Relaxed structures: Fe2CoSi

In Fe2CoSi, one Co atom in 8 was replaced by Ni or Rh. All runs used one cell of 32 atoms, in which the atoms and the lattice relaxed.

Ni substituting for Co in Fe2CoSi (F-43m), 1 in 8, spin-polarized, relaxed in PBEsol:
{"group": "F-43m", "cell": {"a": 11.08}, "sites": [["Co", "4c", 0.25, 0.25, 0.25], ["Co", "24f", 0, 0, 0.2497], ["Fe", "4a", 0, 0, 0], ["Fe", "4b", 0, 0, 0.5], ["Fe", "16e", 0.1236, 0.1236, 0.6236], ["Fe", "16e", 0.125, 0.125, 0.125], ["Fe", "24g", 0.0012, 0.25, 0.75], ["Ni", "4d", 0.25, 0.25, 0.75], ["Si", "16e", 0.1244, 0.1244, 0.8756], ["Si", "16e", 0.1255, 0.1255, 0.3745]]}

Ni substituting for Co in Fe2CoSi (F-43m), 1 in 8, spin-polarized, relaxed in r2SCAN:
{"group": "F-43m", "cell": {"a": 11.142}, "sites": [["Co", "4c", 0.25, 0.25, 0.25], ["Co", "24f", 0, 0, 0.2498], ["Fe", "4a", 0, 0, 0], ["Fe", "4b", 0, 0, 0.5], ["Fe", "16e", 0.1235, 0.1235, 0.6235], ["Fe", "16e", 0.1251, 0.1251, 0.1251], ["Fe", "24g", 0.0015, 0.25, 0.75], ["Ni", "4d", 0.25, 0.25, 0.75], ["Si", "16e", 0.1242, 0.1242, 0.8758], ["Si", "16e", 0.1258, 0.1258, 0.3742]]}

Rh substituting for Co in Fe2CoSi (F-43m), 1 in 8, spin-polarized, relaxed in PBEsol:
{"group": "F-43m", "cell": {"a": 11.118}, "sites": [["Co", "4c", 0.25, 0.25, 0.25], ["Co", "24f", 0, 0, 0.2499], ["Fe", "4a", 0, 0, 0], ["Fe", "4b", 0, 0, 0.5], ["Fe", "16e", 0.1216, 0.1216, 0.6216], ["Fe", "16e", 0.1251, 0.1251, 0.1251], ["Fe", "24g", 0.0006, 0.25, 0.25], ["Rh", "4d", 0.25, 0.25, 0.75], ["Si", "16e", 0.1227, 0.1227, 0.8773], ["Si", "16e", 0.1257, 0.1257, 0.3743]]}
